Trigonal Sn2Ge3SeTe4 from first principles

The starting structure is that of GeTe (R3m), with 2/5 of the Ge replaced by Sn and 1/5 of the Te replaced by Se in one ordered arrangement.

Method
r2SCAN: meta-GGA DFT (VASP), gave the structure
PBEsol: plane-wave DFT (VASP), relaxed for itself
MACE-MPA-0: machine-learned potential, relaxed for itself

Computing times, on virtual CPUs of a shared Intel Xeon server
Method | k-points | One run
r2SCAN (VASP) | 7×7×7 | 4.2 min on 4 CPUs
PBEsol (VASP) | 7×7×7 | 7 min on 1 CPU
MACE-MPA-0 | n/a | under 1 s on 1 CPU
One run is the wall time to compute the 10-atom cell from scratch, at fixed geometry with those k-points, plus any analysis of its bands, orbitals and charges, which differs between methods.

Spin-orbit coupling is left out of the properties listed below, though the crystal holds Te.

Structure
The crystal is trigonal (R3m). Its primitive cell in JSON:
{"lattice_angstrom": [[-2.1258, 3.682, 0.0], [2.1258, 3.682, 0.0], [-2.1258, -1.2273, -18.5093]], "species": ["Ge", "Ge", "Ge", "Se", "Sn", "Sn", "Te", "Te", "Te", "Te"], "fractional": [[0.3931, 0.2139, 0.8208], [0.1977, 0.6046, 0.4069], [0.5957, 0.8085, 0.2128], [0.2991, 0.4019, 0.1028], [0.9911, 0.0178, 0.0268], [0.7952, 0.4095, 0.6143], [0.0982, 0.8037, 0.7056], [0.5052, 0.9896, 0.4844], [0.9032, 0.1937, 0.2905], [0.7006, 0.5988, 0.8981]]}

Properties
Property | Method and value
Band gap (eV) | r2SCAN gives 0.53, PBEsol gives 0.34
Formation energy (eV/atom) | r2SCAN gives −0.145, PBEsol gives −0.196, MACE-MPA-0 gives −0.209
Volume per atom (Å³) | r2SCAN gives 28.98, PBEsol gives 27.20, MACE-MPA-0 gives 29.47
Bulk modulus (GPa) | MACE-MPA-0 gives 28

In r2SCAN the conduction edge is mainly Ge p and Sn p.

Stability
The polar vibrations of monochalcogenides of Ge, Sn or Pb are sensitive to the pseudopotential, the basis and, with a narrow gap or none, the k-mesh. Under one functional, two programs can differ on them by tens of cm⁻¹, and even on whether the cell is stable, so a difference between methods needn't come from the functional. At 0 K, PBEsol finds no imaginary vibration at the zone centre.